Relaxed structures: Zr2Ti3C5

Films of Zr2Ti3C5 were cut with (001) or (010) faces. Each has the bulk's composition, and bare surfaces. Indices refer to the conventional cell of the ordered crystal (Immm). On the cubic axes of the simpler crystal in which Ti and Zr aren't told apart, (001) is of the type {110} and (010) is of the type {100}. The in-plane lattice was held at the bulk's, and all atoms relaxed.

Zr2Ti3C5 (Immm), relaxed in r2SCAN:
{"group": "Immm", "cell": {"a": 3.173, "b": 4.513, "c": 15.866}, "sites": [["C", "2b", 0, 0.5, 0.5], ["C", "4j", 0, 0.5, 0.0937], ["C", "4j", 0, 0.5, 0.3058], ["Ti", "2c", 0, 0, 0.5], ["Ti", "4i", 0, 0, 0.0957], ["Zr", "4i", 0, 0, 0.3029]]}

Zr2Ti3C5 (Immm), relaxed in PBEsol:
{"group": "Immm", "cell": {"a": 3.147, "b": 4.474, "c": 15.73}, "sites": [["C", "2b", 0, 0.5, 0.5], ["C", "4j", 0, 0.5, 0.0936], ["C", "4j", 0, 0.5, 0.3059], ["Ti", "2c", 0, 0, 0.5], ["Ti", "4i", 0, 0, 0.0957], ["Zr", "4i", 0, 0, 0.3028]]}

The (001) surface of Zr2Ti3C5 (Immm), 7.9 Å film, relaxed in r2SCAN:
10
Lattice="4.5134 0 0 0 3.1729 0 0 0 19.2048" pbc="T T F"
Zr 0 0 6.57
C 2.257 0 6.603
C 0 1.586 8.061
Ti 2.257 1.586 8.07
Ti 0 0 9.602
C 2.257 0 9.602
C 0 1.586 11.144
Ti 2.257 1.586 11.135
Zr 0 0 12.635
C 2.257 0 12.602

The (001) surface of Zr2Ti3C5 (Immm), 7.9 Å film, relaxed in PBEsol:
10
Lattice="4.4744 0 0 0 3.147 0 0 0 19.2048" pbc="T T F"
Zr 0 0 6.587
C 2.237 0 6.625
C 0 1.574 8.077
Ti 2.237 1.574 8.09
Ti 0 0 9.602
C 2.237 0 9.602
C 0 1.574 11.127
Ti 2.237 1.574 11.115
Zr 0 0 12.618
C 2.237 0 12.58

The (010) surface of Zr2Ti3C5 (Immm), 8.9 Å film, relaxed in r2SCAN:
40
Lattice="15.866 0 0 0 3.1729 0 0 0 19.7119" pbc="T T F"
C 4.887 0 6.438
C 10.979 0 6.438
C 1.502 0 6.507
C 14.364 0 6.507
Zr 3.171 1.586 6.453
Zr 12.695 1.586 6.453
C 7.933 0 6.58
Ti 0 1.586 6.66
Ti 6.424 1.586 6.656
Ti 9.442 1.586 6.656
Ti 1.552 0 8.722
Zr 4.788 0 8.742
Zr 11.078 0 8.742
Ti 14.314 0 8.722
C 0 1.586 8.729
C 3.096 1.586 8.684
C 12.77 1.586 8.684
Ti 7.933 0 8.811
C 6.432 1.586 8.77
C 9.434 1.586 8.77
C 1.501 0 10.942
C 14.365 0 10.942
Ti 0 1.586 10.901
C 4.837 0 11.028
C 7.933 0 10.983
C 11.029 0 11.028
Zr 3.145 1.586 10.97
Ti 6.381 1.586 10.99
Ti 9.485 1.586 10.99
Zr 12.721 1.586 10.97
Ti 1.509 0 13.056
Ti 7.933 0 13.052
Ti 14.357 0 13.056
C 0 1.586 13.132
C 6.431 1.586 13.205
C 9.435 1.586 13.205
Zr 4.762 0 13.259
Zr 11.104 0 13.259
C 3.046 1.586 13.274
C 12.82 1.586 13.274

The (010) surface of Zr2Ti3C5 (Immm), 8.9 Å film, relaxed in PBEsol:
40
Lattice="15.7302 0 0 0 3.147 0 0 0 19.7119" pbc="T T F"
C 4.851 0 6.448
C 10.879 0 6.448
C 1.485 0 6.512
C 14.246 0 6.512
Zr 3.143 1.574 6.481
Zr 12.587 1.574 6.481
C 7.865 0 6.591
Ti 0 1.574 6.684
Ti 6.369 1.574 6.682
Ti 9.361 1.574 6.682
Ti 1.536 0 8.739
Ti 14.194 0 8.739
C 0 1.574 8.744
C 3.065 1.574 8.695
C 12.665 1.574 8.695
Zr 4.744 0 8.752
Ti 7.865 0 8.82
Zr 10.986 0 8.752
C 6.379 1.574 8.784
C 9.351 1.574 8.784
C 1.486 0 10.928
C 14.244 0 10.928
Ti 0 1.574 10.892
C 4.8 0 11.017
C 7.865 0 10.967
C 10.93 0 11.017
Zr 3.121 1.574 10.96
Ti 6.329 1.574 10.973
Ti 9.401 1.574 10.973
Zr 12.609 1.574 10.96
Ti 1.496 0 13.03
Ti 7.865 0 13.028
Ti 14.234 0 13.03
C 0 1.574 13.121
Zr 4.722 0 13.231
Zr 11.009 0 13.231
C 6.38 1.574 13.2
C 9.35 1.574 13.2
C 3.014 1.574 13.264
C 12.716 1.574 13.264
